Crystal record: Co2Ir2Rh (P4/m)

Co2Ir2Rh was built from Ir4Rh (I4/m) by making a 1 + 1 superlattice of Ir and Co (001) planes.

Method
We optimised the atoms and lattice with plane-wave r2SCAN in VASP, keeping the symmetry. For comparison we relaxed it with PBEsol (VASP).

Computing times, on virtual CPUs of a shared Intel Xeon server
Method | k-points | One run
r2SCAN (VASP) | 8×5×5 | not given
r2SCAN (GPAW) | 8×5×5 | 6.4 min on 8 CPUs
PBEsol (VASP) | 8×5×5 | not given
MS-B86bl (VASP) | 8×5×5 | not given
PBEsol+DMFT (w2dynamics) | 10×6×6 | not given
One run is the wall time to compute the 10-atom cell from scratch, at fixed geometry with those k-points, plus any analysis of its bands, orbitals and charges, which differs between methods. DMFT's k-points and times are for primitive cells, which can have fewer atoms, and one run covers its bands and all the iterations of its loop.

r2SCAN tends to overstate a metal's moments. The density of states is a broadened average over interpolated bands, and can be 20% or more from the value at the Fermi level itself. Bulk Co2Ir2Rh (1 + 1 superlattice) was computed with parallel spins. At its relaxed geometry under PBEsol, one antiparallel start ends about 35 meV per magnetic atom higher, and no other order was tried. That test may not hold for r2SCAN, which finds much larger moments.

Properties
Formation energy (eV/atom): r2SCAN gives 0.054, PBEsol gives 0.048
Spin moment per atom (μB): r2SCAN gives 0.98, PBEsol gives 0.51
Volume per atom (Å³): r2SCAN gives 13.00, PBEsol gives 12.51
Density of states within 0.4 eV of E_F (states/eV per atom): r2SCAN gives 1.13, PBEsol gives 1.38

It has no band gap in r2SCAN, and the states at the Fermi level are mainly Co d and Ir d. Dynamical mean-field theory (PBEsol+DMFT in w2dynamics; U = 7.3 eV and J = 0.88 eV on Co d; U = 4.5 eV and J = 0.67 eV on Rh d) describes the paramagnet at 600 K. Such results depend on U and J. The paramagnet is a Fermi liquid. It has a mass enhancement of 1.6 and no large unscreened d moment.

Stability
At 0 K, the machine-learned potential PET-OMat-S finds no imaginary vibration in a supercell of 80 atoms. In r2SCAN it is unstable against its elements.

Structure
The crystal is tetragonal (P4/m). Its primitive cell in JSON:
{"lattice_angstrom": [[0.0, 0.0, 3.6659], [5.9541, 0.0, 0.0], [0.0, 5.9541, 0.0]], "species": ["Rh", "Rh", "Co", "Co", "Co", "Co", "Ir", "Ir", "Ir", "Ir"], "fractional": [[0.0, 0.0, 0.0], [0.5, 0.5, 0.5], [0.0, 0.7983, 0.5957], [0.0, 0.2017, 0.4043], [0.0, 0.4043, 0.7983], [0.0, 0.5957, 0.2017], [0.5, 0.3063, 0.1015], [0.5, 0.6937, 0.8985], [0.5, 0.8985, 0.3063], [0.5, 0.1015, 0.6937]]}